Relaxed structures: Sc4CSe3

In Sc4CSe3, a fraction x of the Se atoms was replaced by S. Every composition used one cell of 8 atoms with 3 of these sites, and the atoms and the lattice relaxed.

Sc4CSe3 (Cmmm), relaxed in PBEsol (our DFT code):
{"group": "Cmmm", "cell": {"a": 7.512, "b": 10.491, "c": 3.621}, "sites": [["C", "2c", 0, 0.5, 0.5], ["Sc", "4g", 0.2071, 0.5, 0], ["Sc", "4j", 0, 0.2813, 0.5], ["Se", "2d", 0, 0, 0.5], ["Se", "4e", 0.25, 0.25, 0]]}

Sc4CSe3 (Cmmm), relaxed in SG4 (VASP):
{"group": "Cmmm", "cell": {"a": 7.517, "b": 10.487, "c": 3.62}, "sites": [["C", "2c", 0, 0.5, 0.5], ["Sc", "4g", 0.2071, 0.5, 0], ["Sc", "4j", 0, 0.2809, 0.5], ["Se", "2d", 0, 0, 0.5], ["Se", "4e", 0.25, 0.25, 0]]}

Sc4CSe3 (Cmmm), relaxed in BLYP (VASP):
{"group": "Cmmm", "cell": {"a": 7.71, "b": 10.851, "c": 3.731}, "sites": [["C", "2c", 0, 0.5, 0.5], ["Sc", "4g", 0.2064, 0.5, 0], ["Sc", "4j", 0, 0.2862, 0.5], ["Se", "2d", 0, 0, 0.5], ["Se", "4e", 0.25, 0.25, 0]]}

Sc4CSe3 (Cmmm), relaxed in HSE06 (our DFT code):
{"group": "Cmmm", "cell": {"a": 7.573, "b": 10.608, "c": 3.648}, "sites": [["C", "2c", 0, 0.5, 0.5], ["Sc", "4g", 0.2049, 0.5, 0], ["Sc", "4j", 0, 0.2836, 0.5], ["Se", "2d", 0, 0, 0.5], ["Se", "4e", 0.25, 0.25, 0]]}

Sc4CSe3 (Cmmm), relaxed in HISS (our DFT code):
{"group": "Cmmm", "cell": {"a": 7.561, "b": 10.601, "c": 3.645}, "sites": [["C", "2c", 0, 0.5, 0.5], ["Sc", "4g", 0.2044, 0.5, 0], ["Sc", "4j", 0, 0.2841, 0.5], ["Se", "2d", 0, 0, 0.5], ["Se", "4e", 0.25, 0.25, 0]]}

Sc4CSe3 (Cmmm), relaxed in LDA (SIESTA):
{"group": "Cmmm", "cell": {"a": 7.463, "b": 10.42, "c": 3.599}, "sites": [["C", "2c", 0, 0.5, 0.5], ["Sc", "4g", 0.2068, 0.5, 0], ["Sc", "4j", 0, 0.2815, 0.5], ["Se", "2d", 0, 0, 0.5], ["Se", "4e", 0.25, 0.25, 0]]}

Sc4CSe2S (Cmmm), relaxed in PBEsol (our DFT code):
{"group": "Cmmm", "cell": {"a": 7.393, "b": 10.427, "c": 3.603}, "sites": [["C", "2c", 0, 0.5, 0.5], ["S", "2d", 0, 0, 0.5], ["Sc", "4g", 0.2147, 0.5, 0], ["Sc", "4j", 0, 0.28, 0.5], ["Se", "4e", 0.25, 0.25, 0]]}

Sc4CSe2S (Cmmm), relaxed in SG4 (VASP):
{"group": "Cmmm", "cell": {"a": 7.398, "b": 10.42, "c": 3.602}, "sites": [["C", "2c", 0, 0.5, 0.5], ["S", "2d", 0, 0, 0.5], ["Sc", "4g", 0.2147, 0.5, 0], ["Sc", "4j", 0, 0.2794, 0.5], ["Se", "4e", 0.25, 0.25, 0]]}

Sc4CSe2S (Cmmm), relaxed in BLYP (VASP):
{"group": "Cmmm", "cell": {"a": 7.565, "b": 10.831, "c": 3.707}, "sites": [["C", "2c", 0, 0.5, 0.5], ["S", "2d", 0, 0, 0.5], ["Sc", "4g", 0.2157, 0.5, 0], ["Sc", "4j", 0, 0.2872, 0.5], ["Se", "4e", 0.25, 0.25, 0]]}

Sc4CSe2S (Cmmm), relaxed in HSE06 (our DFT code):
{"group": "Cmmm", "cell": {"a": 7.447, "b": 10.562, "c": 3.628}, "sites": [["C", "2c", 0, 0.5, 0.5], ["S", "2d", 0, 0, 0.5], ["Sc", "4g", 0.2127, 0.5, 0], ["Sc", "4j", 0, 0.2831, 0.5], ["Se", "4e", 0.25, 0.25, 0]]}

Sc4CSe2S (Cmmm), relaxed in HISS (our DFT code):
{"group": "Cmmm", "cell": {"a": 7.434, "b": 10.558, "c": 3.623}, "sites": [["C", "2c", 0, 0.5, 0.5], ["S", "2d", 0, 0, 0.5], ["Sc", "4g", 0.212, 0.5, 0], ["Sc", "4j", 0, 0.2838, 0.5], ["Se", "4e", 0.25, 0.25, 0]]}

Sc4CSe2S (Cmmm), relaxed in LDA (SIESTA):
{"group": "Cmmm", "cell": {"a": 7.341, "b": 10.347, "c": 3.58}, "sites": [["C", "2c", 0, 0.5, 0.5], ["S", "2d", 0, 0, 0.5], ["Sc", "4g", 0.2151, 0.5, 0], ["Sc", "4j", 0, 0.2799, 0.5], ["Se", "4e", 0.25, 0.25, 0]]}

Sc4CSeS2 (Cmmm), relaxed in PBEsol (our DFT code):
{"group": "Cmmm", "cell": {"a": 7.319, "b": 10.185, "c": 3.54}, "sites": [["C", "2c", 0, 0.5, 0.5], ["S", "4e", 0.25, 0.25, 0], ["Sc", "4g", 0.2096, 0.5, 0], ["Sc", "4j", 0, 0.2751, 0.5], ["Se", "2d", 0, 0, 0.5]]}

Sc4CSeS2 (Cmmm), relaxed in HSE06 (our DFT code):
{"group": "Cmmm", "cell": {"a": 7.386, "b": 10.281, "c": 3.565}, "sites": [["C", "2c", 0, 0.5, 0.5], ["S", "4e", 0.25, 0.25, 0], ["Sc", "4g", 0.2075, 0.5, 0], ["Sc", "4j", 0, 0.2767, 0.5], ["Se", "2d", 0, 0, 0.5]]}

Sc4CSeS2 (Cmmm), relaxed in HISS (our DFT code):
{"group": "Cmmm", "cell": {"a": 7.377, "b": 10.274, "c": 3.561}, "sites": [["C", "2c", 0, 0.5, 0.5], ["S", "4e", 0.25, 0.25, 0], ["Sc", "4g", 0.2068, 0.5, 0], ["Sc", "4j", 0, 0.2771, 0.5], ["Se", "2d", 0, 0, 0.5]]}

Sc4CS3 (Cmmm), relaxed in PBEsol (our DFT code):
{"group": "Cmmm", "cell": {"a": 7.204, "b": 10.081, "c": 3.517}, "sites": [["C", "2c", 0, 0.5, 0.5], ["S", "2d", 0, 0, 0.5], ["S", "4e", 0.25, 0.25, 0], ["Sc", "4g", 0.2165, 0.5, 0], ["Sc", "4j", 0, 0.2718, 0.5]]}

Sc4CS3 (Cmmm), relaxed in SG4 (VASP):
{"group": "Cmmm", "cell": {"a": 7.204, "b": 10.078, "c": 3.515}, "sites": [["C", "2c", 0, 0.5, 0.5], ["S", "2d", 0, 0, 0.5], ["S", "4e", 0.25, 0.25, 0], ["Sc", "4g", 0.2167, 0.5, 0], ["Sc", "4j", 0, 0.2716, 0.5]]}

Sc4CS3 (Cmmm), relaxed in BLYP (VASP):
{"group": "Cmmm", "cell": {"a": 7.401, "b": 10.381, "c": 3.613}, "sites": [["C", "2c", 0, 0.5, 0.5], ["S", "2d", 0, 0, 0.5], ["S", "4e", 0.25, 0.25, 0], ["Sc", "4g", 0.2148, 0.5, 0], ["Sc", "4j", 0, 0.2752, 0.5]]}

Sc4CS3 (Cmmm), relaxed in HSE06 (our DFT code):
{"group": "Cmmm", "cell": {"a": 7.264, "b": 10.176, "c": 3.542}, "sites": [["C", "2c", 0, 0.5, 0.5], ["S", "2d", 0, 0, 0.5], ["S", "4e", 0.25, 0.25, 0], ["Sc", "4g", 0.2145, 0.5, 0], ["Sc", "4j", 0, 0.2736, 0.5]]}

Sc4CS3 (Cmmm), relaxed in HISS (our DFT code):
{"group": "Cmmm", "cell": {"a": 7.257, "b": 10.167, "c": 3.538}, "sites": [["C", "2c", 0, 0.5, 0.5], ["S", "2d", 0, 0, 0.5], ["S", "4e", 0.25, 0.25, 0], ["Sc", "4g", 0.2138, 0.5, 0], ["Sc", "4j", 0, 0.274, 0.5]]}

Sc4CS3 (Cmmm), relaxed in LDA (SIESTA):
{"group": "Cmmm", "cell": {"a": 7.141, "b": 9.995, "c": 3.49}, "sites": [["C", "2c", 0, 0.5, 0.5], ["S", "2d", 0, 0, 0.5], ["S", "4e", 0.25, 0.25, 0], ["Sc", "4g", 0.2173, 0.5, 0], ["Sc", "4j", 0, 0.2712, 0.5]]}
